Crystal record: BaSrCa2Au4Zn4 (C2/m)

BaSrCa2Au4Zn4 was built from BaCaAg2Zn2 (P-3m1) by replacing Ag by Au, then replacing 50% of the Ba by Sr in an ordered pattern.

Structure relaxed by PBEsol in a DFT program. Relaxed separately: the hybrid HSE06 and the machine-learned potential PET-MAD-S 1.6.

Computing times, on virtual CPUs of a shared AMD EPYC server
Method | k-points | One run
PBEsol | 9×9×9 | 3.2 min on 2 CPUs
r2SCAN | 9×9×9 | 3.5 min on 4 CPUs
HSE06 | 9×9×9 | 2.3 min on 16 CPUs
PET-MAD-S 1.6 | n/a | under 1 s on 1 CPU
One run is the wall time to compute the 12-atom cell from scratch, at fixed geometry with those k-points, plus any analysis of its bands, orbitals and charges, which differs between methods.

HSE06 tends to make a metal's bands too wide and its moments too large, so a GGA is often nearer to measurement. The density of states is a broadened average over interpolated bands, and can be 20% or more from the value at the Fermi level itself. The k-mesh alone can make changes of about 3% in the density of states, so its trend here is hardly resolved.

Property | Method and value
Formation energy (eV/atom) | PBEsol gives −0.557, HSE06 gives −0.556, PET-MAD-S 1.6 gives −0.619
Volume per atom (Å³) | PBEsol gives 23.14, HSE06 gives 24.73, PET-MAD-S 1.6 gives 24.20
Bulk modulus (GPa) | PET-MAD-S 1.6 gives 44
Density of states within 0.4 eV of E_F (states/eV per atom) | PBEsol gives 0.57, HSE06 gives 0.49

It has no band gap in PBEsol. It has none in HSE06 either.

At 0 K, PBEsol finds no imaginary vibration at the zone centre, though PET-MAD-S 1.6 finds a vibration that is very soft or unstable.

The crystal is monoclinic (C2/m). Its primitive cell in POSCAR format:
BaSrCa2Au4Zn4
1.0
-4.5304 0 0
0 7.888 -0.0052
2.2652 -3.9389 -7.7692
Ca Zn Au Sr Ba
2 4 4 1 1
Direct
0.7511 0.7533 0.5022
0.2489 0.2467 0.4978
0.6432 0.9782 0.2865
0.1487 0.481 0.2975
0.3568 0.0218 0.7135
0.8513 0.519 0.7025
0.8553 0.1877 0.7106
0.3565 0.6912 0.7129
0.1447 0.8123 0.2894
0.6435 0.3088 0.2871
0 0 0
0.5 0.5 0